Orthorhombic AgSn8Sb from first principles

This crystal was derived from AuSn8Sb (C222; itself made from AuSn4 by substitution) by replacing Au by Ag.

How was it computed?
We optimised the atoms and lattice with plane-wave PBEsol in VASP, keeping the symmetry. For comparison we relaxed it with the machine-learned potential MACE-MPA-0.

Computing times, on virtual CPUs of a shared server
Method | k-points | One run
PBEsol (VASP) | 5×5×4 | 3.6 min on 2 CPUs
r2SCAN (VASP) | 5×5×4 | 6.9 min on 4 CPUs
MACE-MPA-0 | n/a | under 1 s on 1 CPU
One run is the wall time to compute the 10-atom cell from scratch, at fixed geometry with those k-points, plus any analysis of its bands, orbitals and charges, which differs between methods.

A machine-learned potential finds that this structure, once disturbed, distorts and gains at least 19 meV per atom. The density of states is a broadened average over interpolated bands, and can be 20% or more from the value at the Fermi level itself.

Where are the atoms?
Orthorhombic, C222 (No. 21), with a = 6.494 Å, b = 12.357 Å, c = 6.646 Å
Sn 8l (0.329, 0.1368, 0.149), 8l (0.139, 0.1431, 0.683)
Sb 2c (0, 1/2, 1/2)
Ag 2a (0, 0, 0)

What is known of its stability?
At 0 K, MACE-MPA-0 finds a vibration that is very soft or unstable. In PBEsol it is unstable against its elements.

What does the calculation predict?
Property | PBEsol | MACE-MPA-0
Formation energy (eV/atom) | 0.026 | 0.061
Volume per atom (Å³) | 26.67 | 27.96
Density of states at E_F (states/eV per atom) | 0.52 | n/a

It has no band gap in PBEsol, and the states at the Fermi level are mainly Sn p. With 7×7×6 k-points in place of 5×5×4, PBEsol gives a density of states at E_F of 0.47 states/eV per atom.